Relaxed structures: Ti3GeO8

One point defect at a time was put into Ti3GeO8: O vacancy (site 4 of 4); Ti vacancy (site 1 of 2); Ti vacancy (site 2 of 2). The perfect cell has 48 atoms. Its lattice was held, and the atoms relaxed.

A neutral O vacancy (site 4 of 4) in Ti3GeO8 (P2/m), 48-atom cell, spin-polarized, relaxed in PBE:
47
Lattice="-4.6112 5.8876 0.0092 -4.6112 -5.8876 0.0092 4.5937 0 9.2211" pbc="T T T"
Ti -4.587 -2.947 0.096
Ti -9.149 0 0.129
Ti -4.587 2.947 0.096
O -0.956 -1.474 0.846
O -0.956 1.474 0.846
O -5.501 -1.477 0.926
O -5.501 1.477 0.926
O -3.225 -2.991 1.438
O -3.244 0 1.429
O -3.225 2.991 1.438
O -7.841 0 1.456
Ti -2.409 -1.5 2.327
Ti -2.409 1.5 2.327
Ti -6.824 -1.465 2.38
Ti -6.824 1.465 2.38
O -1.452 0 3.161
O -1.369 -2.895 3.263
O -5.944 0 3.283
O -1.369 2.895 3.263
O -3.755 -1.506 3.737
O -3.755 1.506 3.737
O -3.692 -4.491 3.811
O -3.692 4.491 3.811
Ge -0.19 0 4.417
Ge 0.006 -2.901 4.636
Ge -4.644 0 4.63
Ge 0.006 2.901 4.636
O -0.91 -4.384 5.492
O -0.83 -1.389 5.522
O -0.83 1.389 5.522
O -0.91 4.384 5.492
O -3.282 0 5.918
O -3.229 -2.954 5.989
O -3.229 2.954 5.989
Ti -2.389 -1.39 6.897
Ti -2.389 1.39 6.897
Ti -2.177 -4.21 7.003
Ti -2.177 4.21 7.003
O 3.018 0 7.584
O -1.372 -2.861 7.826
O -1.372 2.861 7.826
O -1.425 0 7.852
O -3.758 -1.45 8.311
O 0.904 -1.474 8.294
O -3.758 1.45 8.311
O 0.904 1.474 8.294
Ti 0.024 0 9.129

A neutral Ti vacancy (site 1 of 2) in Ti3GeO8 (P2/m), 48-atom cell, spin-polarized, relaxed in PBE:
47
Lattice="-4.6112 5.8876 0.0092 -4.6112 -5.8876 0.0092 4.5937 0 9.2211" pbc="T T T"
O -0.902 1.472 0.913
O -5.503 -1.471 0.97
O -0.891 -1.473 0.961
O -5.55 1.472 0.953
O -3.183 -2.941 1.485
O -7.794 -0.003 1.494
O -3.185 -0.01 1.459
O -3.185 2.954 1.459
Ti -2.304 -4.416 2.343
Ti -6.892 -1.47 2.301
Ti -2.281 -1.473 2.291
Ti -2.334 1.472 2.319
O -1.376 -2.954 3.303
O -5.987 0.01 3.312
O -1.383 0.007 3.274
O -1.383 2.937 3.274
O -3.754 -1.462 3.722
O -3.713 1.472 3.704
O -3.754 4.406 3.722
O -3.751 -4.416 3.75
Ge -4.589 0 4.625
Ge -0.034 0.004 4.596
Ge -4.589 2.943 4.625
Ge -0.034 2.939 4.596
O -0.85 -4.416 5.481
O -0.921 -1.485 5.482
O -0.895 1.472 5.502
O -0.921 4.429 5.482
O -3.342 -2.8 5.917
O 1.269 -0.144 5.908
O -3.262 0.029 5.983
O -3.262 2.915 5.983
Ti -2.354 -1.647 6.893
Ti 2.257 -1.297 6.883
Ti -2.34 1.472 6.891
O -1.409 0.009 7.794
O -1.409 2.934 7.794
O -1.312 -2.802 7.86
O 3.3 -0.142 7.851
O -3.677 -1.48 8.367
O 0.934 -1.464 8.358
O -3.688 1.472 8.369
O 0.853 1.472 8.427
Ti -0.044 0.048 9.127
Ti -0.044 2.896 9.127
Ti -0.063 -2.947 9.189
Ti 4.548 0.004 9.179

A neutral Ti vacancy (site 2 of 2) in Ti3GeO8 (P2/m), 48-atom cell, spin-polarized, relaxed in PBE:
{"group": "C2/m", "cell": {"a": 9.222, "b": 11.775, "c": 10.302, "beta": 116.37}, "sites": [["Ge", "4f", 0.25, 0.25, 0.5], ["Ge", "4i", 0.2496, 0, 0.4996], ["O", "4i", 0.0726, 0.5, 0.8431], ["O", "4i", 0.0751, 0, 0.8348], ["O", "4i", 0.1734, 0.5, 0.646], ["O", "4i", 0.1744, 0, 0.6437], ["O", "8j", 0.0688, 0.2494, 0.8416], ["O", "8j", 0.107, 0.1252, 0.4038], ["O", "8j", 0.109, 0.3747, 0.405], ["O", "8j", 0.1493, 0.3765, 0.0976], ["O", "8j", 0.1623, 0.1383, 0.1049], ["O", "8j", 0.1714, 0.2503, 0.643], ["Ti", "2b", 0, 0.5, 0], ["Ti", "4g", 0, 0.2372, 0], ["Ti", "8j", 0.127, 0.1212, 0.7538], ["Ti", "8j", 0.1299, 0.3746, 0.7498]]}
